Relaxed structures: Sr2TiMoO6

One point defect at a time was put into Sr2TiMoO6: O vacancy (site 1 of 2); O interstitial. The perfect cell has 30 atoms. Its lattice was held, and the atoms relaxed.

Sr2TiMoO6 (I4/m), relaxed in PBEsol:
{"group": "I4/m", "cell": {"a": 5.543, "c": 7.843}, "sites": [["Mo", "2a", 0, 0, 0], ["O", "4e", 0, 0, 0.2504], ["O", "8h", 0.242, 0.7424, 0.5], ["Sr", "4d", 0, 0.5, 0.25], ["Ti", "2b", 0, 0, 0.5]]}

A neutral O vacancy (site 1 of 2) in Sr2TiMoO6 (I4/m), 30-atom cell, relaxed in PBEsol:
29
Lattice="-5.543 0 0 0 -5.543 0 2.7715 2.7715 11.7651" pbc="T T T"
Mo -0.002 -5.537 0
O -4.195 -4.112 0.009
O -1.345 -1.426 0.006
O -4.114 -1.346 0.039
Sr 0.027 -2.75 1.929
Sr -2.78 -0.01 1.938
O -2.715 -2.816 1.972
O -0.052 0.054 1.982
O -4.117 -4.221 3.922
Mo -2.752 -2.784 3.922
O -4.275 -1.477 3.922
O -1.461 -1.303 3.922
Ti 0.028 -0.028 3.922
O -2.715 -2.816 5.871
Sr 0.027 -2.75 5.914
Sr -2.78 -0.01 5.906
O -0.052 0.054 5.862
Ti -2.766 -2.772 7.849
O -1.345 -1.426 7.838
O 1.429 -1.346 7.804
Mo -0.002 0.006 7.843
O 1.348 1.431 7.835
O -1.43 1.346 7.884
O -2.768 -2.769 9.802
Sr -0.002 -2.77 9.805
Sr -2.774 0.002 9.804
O 0.004 0.003 9.807
O 1.341 -1.426 11.725
Ti 0.006 0 11.76

A neutral O interstitial in Sr2TiMoO6 (I4/m), 30-atom cell, relaxed in PBEsol:
31
Lattice="-5.543 0 0 0 -5.543 0 2.7715 2.7715 11.7651" pbc="T T T"
O -1.325 -4.307 0.064
O -4.157 -4.217 0.063
Ti -3.024 -2.607 0.061
O -1.413 -1.476 0.064
Mo -5.445 -0.186 0.063
O -4.217 -1.414 1.131
Sr -0.187 -2.951 2.036
Sr -2.68 0.099 2.036
O -2.685 -2.947 2.084
O -0.187 0.098 2.071
O -4.187 -4.214 4.018
Mo -2.828 -2.806 4.002
O -4.215 -1.451 4.005
O -1.451 -1.415 4.018
Ti -0.04 -0.051 3.977
O -1.421 -4.182 4.111
O -2.819 -2.814 5.948
Sr -0.046 -2.813 5.947
Sr -2.818 -0.042 5.945
O -0.048 -0.043 5.943
O 1.346 -1.415 7.782
Ti -2.81 -2.822 7.914
O -1.421 -1.438 7.874
Mo -0.056 -0.034 7.89
O -1.439 1.326 7.886
O 1.326 1.352 7.874
O -2.958 -2.673 9.821
O 0.087 -0.176 9.81
Sr 0.091 -2.672 9.855
Sr -2.959 -0.18 9.855
O -1.445 1.358 10.76
